Relaxed structures: Li2TeO3

Biaxial strain was applied to Li2TeO3 in the (100) plane. Positive strain is tensile. Indices refer to the conventional cell of the ordered crystal (Cc). The atoms and the rest of the lattice relaxed, so that the only stress is the imposed one.

Li2TeO3 (Cc), -1% biaxial strain in the (100) plane, relaxed in LDA (VASP):
{"group": "Cc", "cell": {"a": 5.417, "b": 9.159, "c": 6.046, "beta": 111.91}, "sites": [["Li", "4a", 0.3595, 0.4588, 0.9087], ["Li", "4a", 0.3878, 0.2216, 0.4301], ["O", "4a", 0.2285, 0.3944, 0.5624], ["O", "4a", 0.2333, 0.0326, 0.4718], ["O", "4a", 0.2896, 0.2752, 0.0995], ["Te", "4a", 0.3615, 0.141, 0.8865]]}

Li2TeO3 (Cc), -0.5% biaxial strain in the (100) plane, relaxed in LDA (VASP):
{"group": "Cc", "cell": {"a": 5.415, "b": 9.205, "c": 6.077, "beta": 112.56}, "sites": [["Li", "4a", 0.3586, 0.4594, 0.9067], ["Li", "4a", 0.3874, 0.2206, 0.4303], ["O", "4a", 0.2292, 0.3939, 0.5608], ["O", "4a", 0.235, 0.0321, 0.4744], ["O", "4a", 0.2909, 0.2746, 0.1002], ["Te", "4a", 0.359, 0.141, 0.8866]]}

Li2TeO3 (Cc), +0.5% biaxial strain in the (100) plane, relaxed in LDA (VASP):
{"group": "Cc", "cell": {"a": 5.41, "b": 9.297, "c": 6.15, "beta": 113.73}, "sites": [["Li", "4a", 0.3572, 0.4606, 0.9029], ["Li", "4a", 0.3863, 0.2187, 0.4304], ["O", "4a", 0.2309, 0.3929, 0.558], ["O", "4a", 0.2382, 0.0312, 0.4791], ["O", "4a", 0.2928, 0.2731, 0.1012], ["Te", "4a", 0.3549, 0.1408, 0.8873]]}

Li2TeO3 (Cc), +1% biaxial strain in the (100) plane, relaxed in LDA (VASP):
{"group": "Cc", "cell": {"a": 5.406, "b": 9.344, "c": 6.171, "beta": 114.1}, "sites": [["Li", "4a", 0.3568, 0.4608, 0.9021], ["Li", "4a", 0.3858, 0.218, 0.4301], ["O", "4a", 0.2315, 0.3926, 0.5576], ["O", "4a", 0.2394, 0.0307, 0.4805], ["O", "4a", 0.2931, 0.2724, 0.1011], ["Te", "4a", 0.3536, 0.1406, 0.8875]]}

Li2TeO3 (Cc), +1% biaxial strain in the (100) plane, other dimensions held, relaxed in LDA (VASP):
{"group": "Cc", "cell": {"a": 5.422, "b": 9.344, "c": 6.18, "beta": 113.5}, "sites": [["Li", "4a", 0.3581, 0.4598, 0.9042], ["Li", "4a", 0.3859, 0.2189, 0.4297], ["O", "4a", 0.2302, 0.3932, 0.5579], ["O", "4a", 0.2383, 0.0314, 0.4786], ["O", "4a", 0.2919, 0.2717, 0.1001], ["Te", "4a", 0.3558, 0.14, 0.8886]]}
